Relaxed structures: BiRuO3

Biaxial strain was applied to BiRuO3 in the (11-20) plane. Positive strain is tensile. Indices refer to the conventional cell of the ordered crystal (R3c). The atoms and the rest of the lattice relaxed, so that the only stress is the imposed one.

BiRuO3 (R3c), -1% biaxial strain in the (11-20) plane, relaxed in PBEsol (Quantum ESPRESSO):
{"group": "Cc", "cell": {"a": 8.822, "b": 5.797, "c": 5.245, "beta": 119.52}, "sites": [["Bi", "4a", 0.2757, 0.2499, 0.4717], ["O", "4a", 0.0025, 0.0689, 0.3822], ["O", "4a", 0.0969, 0.482, 0.0664], ["O", "4a", 0.2757, 0.157, 0.9272], ["Ru", "4a", 0.0223, 0.2494, 0.7294]]}

BiRuO3 (R3c), +1% biaxial strain in the (11-20) plane, relaxed in PBEsol (Quantum ESPRESSO):
{"group": "Cc", "cell": {"a": 9.0, "b": 5.67, "c": 5.351, "beta": 119.52}, "sites": [["Bi", "4a", 0.275, 0.2502, 0.4775], ["O", "4a", 0.006, 0.0713, 0.3843], ["O", "4a", 0.0943, 0.4758, 0.065], ["O", "4a", 0.2753, 0.1603, 0.9239], ["Ru", "4a", 0.0225, 0.2506, 0.7262]]}

BiRuO3 (R3c), +2% biaxial strain in the (11-20) plane, relaxed in PBEsol (Quantum ESPRESSO):
{"group": "Cc", "cell": {"a": 9.09, "b": 5.606, "c": 5.404, "beta": 119.52}, "sites": [["Bi", "4a", 0.2744, 0.2506, 0.4809], ["O", "4a", 0.0076, 0.0721, 0.3854], ["O", "4a", 0.093, 0.4725, 0.0641], ["O", "4a", 0.2752, 0.1618, 0.922], ["Ru", "4a", 0.0228, 0.2514, 0.7245]]}

BiRuO3 (R3c), +2% biaxial strain in the (11-20) plane, other dimensions held, relaxed in PBEsol (Quantum ESPRESSO):
{"group": "Cc", "cell": {"a": 9.09, "b": 5.734, "c": 5.404, "beta": 119.52}, "sites": [["Bi", "4a", 0.272, 0.2499, 0.4805], ["O", "4a", 0.0063, 0.0699, 0.3837], ["O", "4a", 0.0944, 0.4754, 0.0635], ["O", "4a", 0.2765, 0.1602, 0.9242], ["Ru", "4a", 0.0238, 0.2507, 0.725]]}
